Computed properties of As2Sb2Se3Te3 (P2/m)

As2Sb2Se3Te3 was derived from Bi2Sb2Se3Te3 (P2/m; itself made from Bi2Te3 by substitution) by replacing Bi by As.

Method
r2SCAN+D3(BJ): meta-GGA DFT (our DFT code), gave the structure
HSE06+D3(BJ): hybrid DFT (our DFT code), at the r2SCAN+D3(BJ) geometry
rVV10: plane-wave DFT (our DFT code), relaxed for itself
r2SCAN50: hybrid DFT (our DFT code), at the r2SCAN+D3(BJ) geometry

Computing times, on virtual CPUs of a shared AMD EPYC server
Method | k-points | One run
r2SCAN+D3(BJ) (our DFT code) | 5×8×3 | 2.4 min on 1 CPU
r2SCAN+D3(BJ) (GPAW) | 5×8×3 | not given
rVV10 (our DFT code) | 5×8×3 | 86 s on 1 CPU
r2SCAN50 (our DFT code) | 3×4×2 | 2.8 min on 2 CPUs
HSE06+D3(BJ) (our DFT code) | 5×8×3 | 69 s on 8 CPUs
One run is the wall time to compute the 10-atom cell from scratch, at fixed geometry with those k-points, plus any analysis of its bands, orbitals and charges, which differs between methods.

Spin-orbit coupling is left out of the properties listed below, though the crystal holds Sb and Te. r2SCAN50 is a global hybrid on r2SCAN. r2SCAN50 typically makes a semiconductor's gap 2.2 eV too wide.

Structure
data_As2Sb2Se3Te3
_symmetry_space_group_name_H-M 'P2/m'
_symmetry_Int_Tables_number 10
_cell_length_a 6.98
_cell_length_b 4.04
_cell_length_c 10.191
_cell_angle_alpha 90
_cell_angle_beta 99.8
_cell_angle_gamma 90
loop_
_atom_site_label
_atom_site_fract_x
_atom_site_fract_y
_atom_site_fract_z
Se1 0.2436 0.5 0.3297
Se2 0.5 0.5 0
Sb1 0.3896 0 0.1779
Te1 0.2178 0 0.6404
Te2 0 0 0
As1 0.0971 0.5 0.8003

Sb has 4 Se at 2.84 to 2.90 and 2 Te at 3.00 to 3.04 Å.

Properties
Property | Method and value
Band gap (eV) | r2SCAN+D3(BJ) gives 0.23, HSE06+D3(BJ) gives 0.41, rVV10 gives 0.00, r2SCAN50 gives 1.83
Formation energy (eV/atom) | r2SCAN+D3(BJ) gives −0.104, rVV10 gives −0.103
Volume per atom (Å³) | r2SCAN+D3(BJ) gives 28.32, rVV10 gives 29.47
Harmonic-mean hole mass (m_e) | HSE06+D3(BJ) gives 0.20
Highest TO phonon at Γ (cm⁻¹) | rVV10 gives 191

The r2SCAN+D3(BJ) gap is so narrow that the bands may be crossed or inverted.

Stability
At 0 K, rVV10 finds a vibration that is very soft or unstable.